Relaxed structures: Ta2WN3

In Ta2WN3, one Ta atom in 12 was replaced by Nb or Mo. All runs used one cell of 36 atoms, in which the atoms and the lattice relaxed.

Ta2WN3 (P31m), relaxed in r2SCAN (VASP):
{"group": "P31m", "cell": {"a": 5.187, "c": 2.9}, "sites": [["N", "3c", 0, 0.386, 0], ["Ta", "2b", "1/3", "2/3", 0.4998], ["W", "1a", 0, 0, 0.0004]]}

Ta2WN3 (P31m), relaxed in PBEsol (Quantum ESPRESSO):
{"group": "P31m", "cell": {"a": 5.153, "c": 2.886}, "sites": [["N", "3c", 0, 0.3877, 0], ["Ta", "2b", "1/3", "2/3", 0.4998], ["W", "1a", 0, 0, 0.0005]]}

Nb substituting for Ta in Ta2WN3 (P31m), 1 in 12, relaxed in r2SCAN (VASP):
{"group": "R3", "cell": {"a": 8.987, "c": 17.4}, "sites": [["N", "9b", 0.076, 0.2049, 0.3333], ["N", "9b", 0.076, 0.2045, 0.9999], ["N", "9b", 0.0761, 0.2048, 0.1669], ["N", "9b", 0.0761, 0.2046, 0.8333], ["N", "9b", 0.0765, 0.2059, 0.4994], ["N", "9b", 0.0767, 0.206, 0.6672], ["Nb", "3a", 0, 0, 0.5833], ["Ta", "3a", 0, 0, 0.0835], ["Ta", "3a", 0, 0, 0.2502], ["Ta", "3a", 0, 0, 0.4168], ["Ta", "3a", 0, 0, 0.7498], ["Ta", "3a", 0, 0, 0.9166], ["Ta", "9b", 0.0003, 0.3343, 0.25], ["Ta", "9b", 0.0005, 0.3337, 0.75], ["W", "9b", 0.0001, 0.6665, 0.1655], ["W", "9b", 0.0001, 0.6668, 0.6677]]}

Nb substituting for Ta in Ta2WN3 (P31m), 1 in 12, relaxed in PBEsol (Quantum ESPRESSO):
{"group": "R3", "cell": {"a": 8.927, "c": 17.314}, "sites": [["N", "9b", 0.0749, 0.2043, 0], ["N", "9b", 0.0749, 0.2042, 0.8336], ["N", "9b", 0.075, 0.204, 0.6666], ["N", "9b", 0.0751, 0.2041, 0.5], ["N", "9b", 0.0754, 0.2052, 0.1662], ["N", "9b", 0.0755, 0.2053, 0.3338], ["Nb", "3a", 0, 0, 0.25], ["Ta", "3a", 0, 0, 0.0835], ["Ta", "3a", 0, 0, 0.4164], ["Ta", "3a", 0, 0, 0.5833], ["Ta", "3a", 0, 0, 0.7502], ["Ta", "3a", 0, 0, 0.9169], ["Ta", "9b", 0.0003, 0.3342, 0.9167], ["Ta", "9b", 0.0005, 0.3337, 0.4167], ["W", "9b", 0, 0.6666, 0.0004], ["W", "9b", 0.0001, 0.6669, 0.1661]]}

Mo substituting for Ta in Ta2WN3 (P31m), 1 in 12, relaxed in r2SCAN (VASP):
{"group": "R3", "cell": {"a": 9.0, "c": 17.351}, "sites": [["Mo", "3a", 0, 0, 0.2498], ["N", "9b", 0.0742, 0.2038, 0.6665], ["N", "9b", 0.0748, 0.2042, 0.4998], ["N", "9b", 0.075, 0.2045, 0.834], ["N", "9b", 0.0751, 0.2046, 0.9998], ["N", "9b", 0.0774, 0.2056, 0.1668], ["N", "9b", 0.078, 0.2061, 0.3332], ["Ta", "3a", 0, 0, "1/12"], ["Ta", "3a", 0, 0, 0.4159], ["Ta", "3a", 0, 0, 0.5829], ["Ta", "3a", 0, 0, 0.7507], ["Ta", "3a", 0, 0, 0.9171], ["Ta", "9b", 0.0011, 0.3339, 0.4167], ["Ta", "9b", 0.0012, 0.3317, 0.25], ["W", "9b", 0, 0.6659, 0.3254], ["W", "9b", 0.0004, 0.667, 0.5079]]}

Mo substituting for Ta in Ta2WN3 (P31m), 1 in 12, relaxed in PBEsol (Quantum ESPRESSO):
{"group": "R3", "cell": {"a": 8.943, "c": 17.251}, "sites": [["Mo", "3a", 0, 0, 0.2499], ["N", "9b", 0.0736, 0.2036, 0.6665], ["N", "9b", 0.074, 0.2038, 0.8338], ["N", "9b", 0.074, 0.2038, 0.4998], ["N", "9b", 0.0741, 0.2039, 0], ["N", "9b", 0.0758, 0.2045, 0.1671], ["N", "9b", 0.0762, 0.2048, 0.3329], ["Ta", "3a", 0, 0, 0.0836], ["Ta", "3a", 0, 0, 0.4159], ["Ta", "3a", 0, 0, 0.5829], ["Ta", "3a", 0, 0, 0.7505], ["Ta", "3a", 0, 0, 0.9171], ["Ta", "9b", 0.0006, 0.332, 0.25], ["Ta", "9b", 0.0008, 0.3338, 0.4167], ["W", "9b", 0, 0.6666, 0.5079], ["W", "9b", 0.0001, 0.6665, 0.3255]]}
